GeSc2SeTe3 (Imm2)

This crystal was built from GeSb2SeTe3 (Imm2; itself made from GeSb2Te4 by substitution) by replacing Sb by Sc.

We optimised the atoms and lattice with plane-wave PBE in our DFT code, keeping the symmetry. We then ran the hybrid HSE06 (VASP) on the result. For comparison we relaxed it with the machine-learned potential PET-OMat-S and PBEsol (VASP).

Computing times, on virtual CPUs of a shared Intel Xeon (Granite Rapids) server
Method | k-points | One run
PBE (our DFT code) | 5×5×5 | 75 s on 1 CPU
PBEsol (VASP) | 5×5×5 | not given
HSE06 (VASP) | 3×3×3 | not given
PET-OMat-S | n/a | under 1 s on 1 CPU
One run is the wall time to compute the 7-atom cell from scratch, at fixed geometry with those k-points, plus any analysis of its bands, orbitals and charges, which differs between methods.

The HSE06 k-mesh misses a band edge, which was reached by a step of 0.21 eV along the PBE bands. Spin-orbit coupling is left out of the properties listed below, though the crystal holds Te.

The crystal is orthorhombic, Imm2 (No. 44), with a = 5.804 Å, b = 5.884 Å, c = 11.492 Å. Its sites are Ge 2a (0, 0, 0.0285); Se 2a (0, 0, 0.2547); Sc 2a (0, 0, 0.4902), 2b (1/2, 0, 0.2455); Te 2b (0, 1/2, 0.4922), 2a (0, 0, 0.7407), 2b (1/2, 0, 0.4983). Ge has 1 Se at 2.60 and 4 Te at 2.93 to 2.96 Å.

Band gap (eV): PBE gives 0.31, HSE06 gives 0.97, PBEsol gives 0.13
Formation energy (eV/atom): PBE gives −0.890, PET-OMat-S gives −0.886, PBEsol gives −0.898
Volume per atom (Å³): PBE gives 28.03, PET-OMat-S gives 28.21, PBEsol gives 26.62
Highest TO phonon at Γ (cm⁻¹): PBE gives 224, PET-OMat-S gives 226

In PBE the gap is indirect; the valence edge is mainly Te p; the conduction edge is mainly Sc d.

At 0 K, PBE finds it unstable, with imaginary vibration at the zone centre (down to 45i cm⁻¹).